Relaxed structures: Sc4InN5

Films of Sc4InN5 with (010) faces were cut to different thicknesses. Each has the bulk's composition, and bare surfaces. The in-plane lattice was held at the bulk's, and all atoms relaxed.

Sc4InN5 (Immm), relaxed in PBE (GPAW):
{"group": "Immm", "cell": {"a": 3.222, "b": 4.546, "c": 16.043}, "sites": [["In", "2c", 0, 0, 0.5], ["N", "2b", 0, 0.5, 0.5], ["N", "4j", 0, 0.5, 0.1059], ["N", "4j", 0, 0.5, 0.3011], ["Sc", "4i", 0, 0, 0.1011], ["Sc", "4i", 0, 0, 0.2995]]}

The (010) surface of Sc4InN5 (Immm), 4.6 Å film, relaxed in PBE (GPAW):
20
Lattice="16.0427 0 0 0 3.2219 0 0 0 15.2794" pbc="T T F"
N 8.021 0 6.417
N 1.657 0 6.547
N 14.385 0 6.547
In 0 1.611 6.533
N 4.822 0 6.593
N 11.22 0 6.593
Sc 3.228 1.611 6.572
Sc 6.446 1.611 6.567
Sc 9.596 1.611 6.567
Sc 12.814 1.611 6.572
Sc 1.575 0 8.712
Sc 4.793 0 8.707
In 8.021 0 8.746
Sc 11.25 0 8.707
Sc 14.468 0 8.712
N 3.199 1.611 8.686
N 6.364 1.611 8.732
N 9.679 1.611 8.732
N 12.844 1.611 8.686
N 0 1.611 8.862
